Relaxed structures: Pt2CuGa

In Pt2CuGa, a fraction x of the Ga atoms was replaced by In. Every composition used one cell of 8 atoms with 2 of these sites, and the atoms and the lattice relaxed.

Pt2CuGa (P4/mmm), relaxed in r2SCAN (VASP):
{"group": "P4/mmm", "cell": {"a": 3.967, "c": 3.557}, "sites": [["Cu", "1a", 0, 0, 0], ["Ga", "1c", 0.5, 0.5, 0], ["Pt", "2e", 0, 0.5, 0.5]]}

Pt2CuGa (P4/mmm), relaxed in PBEsol (VASP):
{"group": "P4/mmm", "cell": {"a": 3.94, "c": 3.554}, "sites": [["Cu", "1a", 0, 0, 0], ["Ga", "1c", 0.5, 0.5, 0], ["Pt", "2e", 0, 0.5, 0.5]]}

Pt2CuGa (P4/mmm), relaxed in WC (GPAW):
{"group": "P4/mmm", "cell": {"a": 3.956, "c": 3.566}, "sites": [["Cu", "1a", 0, 0, 0], ["Ga", "1c", 0.5, 0.5, 0], ["Pt", "2e", 0, 0.5, 0.5]]}

Pt2CuGa (P4/mmm), relaxed in OFR2 (VASP):
{"group": "P4/mmm", "cell": {"a": 3.943, "c": 3.552}, "sites": [["Cu", "1a", 0, 0, 0], ["Ga", "1c", 0.5, 0.5, 0], ["Pt", "2e", 0, 0.5, 0.5]]}

Pt2CuGa (P4/mmm), relaxed in HSE06 (VASP):
{"group": "P4/mmm", "cell": {"a": 3.987, "c": 3.529}, "sites": [["Cu", "1a", 0, 0, 0], ["Ga", "1c", 0.5, 0.5, 0], ["Pt", "2e", 0, 0.5, 0.5]]}

Pt4Cu2InGa (I4/mmm), relaxed in PBEsol (VASP):
{"group": "I4/mmm", "cell": {"a": 5.622, "c": 7.351}, "sites": [["Cu", "4c", 0, 0.5, 0], ["Ga", "2b", 0, 0, 0.5], ["In", "2a", 0, 0, 0], ["Pt", "8f", 0.25, 0.25, 0.25]]}

Pt4Cu2InGa (I4/mmm), relaxed in WC (GPAW):
{"group": "I4/mmm", "cell": {"a": 5.643, "c": 7.36}, "sites": [["Cu", "4c", 0, 0.5, 0], ["Ga", "2b", 0, 0, 0.5], ["In", "2a", 0, 0, 0], ["Pt", "8f", 0.25, 0.25, 0.25]]}

Pt4Cu2InGa (I4/mmm), relaxed in OFR2 (VASP):
{"group": "I4/mmm", "cell": {"a": 5.631, "c": 7.345}, "sites": [["Cu", "4c", 0, 0.5, 0], ["Ga", "2b", 0, 0, 0.5], ["In", "2a", 0, 0, 0], ["Pt", "8f", 0.25, 0.25, 0.25]]}

Pt4Cu2InGa (I4/mmm), relaxed in HSE06 (VASP):
{"group": "I4/mmm", "cell": {"a": 5.686, "c": 7.324}, "sites": [["Cu", "4c", 0, 0.5, 0], ["Ga", "2b", 0, 0, 0.5], ["In", "2a", 0, 0, 0], ["Pt", "8f", 0.25, 0.25, 0.25]]}

Pt2CuIn (P4/mmm), relaxed in WC (GPAW):
{"group": "P4/mmm", "cell": {"a": 4.022, "c": 3.78}, "sites": [["Cu", "1a", 0, 0, 0], ["In", "1c", 0.5, 0.5, 0], ["Pt", "2e", 0, 0.5, 0.5]]}
